Relaxed structures: Al2O3

A uniaxial stress strained Al2O3 along [001]. Positive strain is tensile. The atoms and the rest of the lattice relaxed, so that the only stress is the imposed one.

Al2O3 (C2/m), -2% uniaxial strain along [001], relaxed in PBEsol (VASP):
{"group": "C2/m", "cell": {"a": 11.926, "b": 2.92, "c": 5.524, "beta": 103.4}, "sites": [["Al", "4i", 0.0876, 0, 0.7933], ["Al", "4i", 0.1591, 0.5, 0.3164], ["O", "4i", 0.0027, 0.5, 0.7415], ["O", "4i", 0.161, 0, 0.1068], ["O", "4i", 0.1739, 0, 0.5674]]}

Al2O3 (C2/m), -2% uniaxial strain along [001], relaxed in PBE (SIESTA):
{"group": "C2/m", "cell": {"a": 12.011, "b": 2.944, "c": 5.563, "beta": 103.3}, "sites": [["Al", "4i", 0.0874, 0, 0.7937], ["Al", "4i", 0.159, 0.5, 0.3153], ["O", "4i", 0.0027, 0.5, 0.7423], ["O", "4i", 0.1622, 0, 0.1063], ["O", "4i", 0.1735, 0, 0.5666]]}

Al2O3 (C2/m), -1% uniaxial strain along [001], relaxed in PBEsol (VASP):
{"group": "C2/m", "cell": {"a": 11.869, "b": 2.92, "c": 5.581, "beta": 103.76}, "sites": [["Al", "4i", 0.0892, 0, 0.7947], ["Al", "4i", 0.1585, 0.5, 0.3169], ["O", "4i", 0.0038, 0.5, 0.7422], ["O", "4i", 0.1613, 0, 0.1084], ["O", "4i", 0.1736, 0, 0.5666]]}

Al2O3 (C2/m), -1% uniaxial strain along [001], relaxed in PBE (SIESTA):
{"group": "C2/m", "cell": {"a": 11.957, "b": 2.945, "c": 5.62, "beta": 103.64}, "sites": [["Al", "4i", 0.089, 0, 0.7951], ["Al", "4i", 0.1585, 0.5, 0.316], ["O", "4i", 0.0038, 0.5, 0.7429], ["O", "4i", 0.1624, 0, 0.1079], ["O", "4i", 0.1732, 0, 0.5659]]}

Al2O3 (C2/m), +1% uniaxial strain along [001], relaxed in PBEsol (VASP):
{"group": "C2/m", "cell": {"a": 11.745, "b": 2.921, "c": 5.693, "beta": 104.39}, "sites": [["Al", "4i", 0.0927, 0, 0.7979], ["Al", "4i", 0.1576, 0.5, 0.318], ["O", "4i", 0.0061, 0.5, 0.7444], ["O", "4i", 0.1624, 0, 0.1113], ["O", "4i", 0.1728, 0, 0.5647]]}

Al2O3 (C2/m), +1% uniaxial strain along [001], relaxed in PBE (SIESTA):
{"group": "C2/m", "cell": {"a": 11.838, "b": 2.947, "c": 5.733, "beta": 104.28}, "sites": [["Al", "4i", 0.0924, 0, 0.7982], ["Al", "4i", 0.1575, 0.5, 0.3172], ["O", "4i", 0.0061, 0.5, 0.7449], ["O", "4i", 0.1633, 0, 0.111], ["O", "4i", 0.1724, 0, 0.564]]}

Al2O3 (C2/m), +2% uniaxial strain along [001], relaxed in PBEsol (VASP):
{"group": "C2/m", "cell": {"a": 11.677, "b": 2.921, "c": 5.75, "beta": 104.7}, "sites": [["Al", "4i", 0.0946, 0, 0.7995], ["Al", "4i", 0.1571, 0.5, 0.3185], ["O", "4i", 0.0073, 0.5, 0.746], ["O", "4i", 0.1632, 0, 0.1127], ["O", "4i", 0.1723, 0, 0.5634]]}

Al2O3 (C2/m), +2% uniaxial strain along [001], relaxed in PBE (SIESTA):
{"group": "C2/m", "cell": {"a": 11.769, "b": 2.948, "c": 5.79, "beta": 104.58}, "sites": [["Al", "4i", 0.0943, 0, 0.7998], ["Al", "4i", 0.1571, 0.5, 0.3178], ["O", "4i", 0.0073, 0.5, 0.7465], ["O", "4i", 0.1642, 0, 0.1125], ["O", "4i", 0.1719, 0, 0.5627]]}

Al2O3 (C2/m), +2% uniaxial strain along [001], other dimensions held, relaxed in PBEsol (VASP):
{"group": "C2/m", "cell": {"a": 11.823, "b": 2.921, "c": 5.75, "beta": 104.34}, "sites": [["Al", "4i", 0.093, 0, 0.7984], ["Al", "4i", 0.1572, 0.5, 0.3184], ["O", "4i", 0.0064, 0.5, 0.7439], ["O", "4i", 0.1612, 0, 0.1113], ["O", "4i", 0.1731, 0, 0.5656]]}

Al2O3 (C2/m), +2% uniaxial strain along [001], other dimensions held, relaxed in PBE (SIESTA):
{"group": "C2/m", "cell": {"a": 11.915, "b": 2.946, "c": 5.79, "beta": 104.24}, "sites": [["Al", "4i", 0.0927, 0, 0.7988], ["Al", "4i", 0.1571, 0.5, 0.3179], ["O", "4i", 0.0064, 0.5, 0.7444], ["O", "4i", 0.1621, 0, 0.1112], ["O", "4i", 0.1728, 0, 0.5649]]}
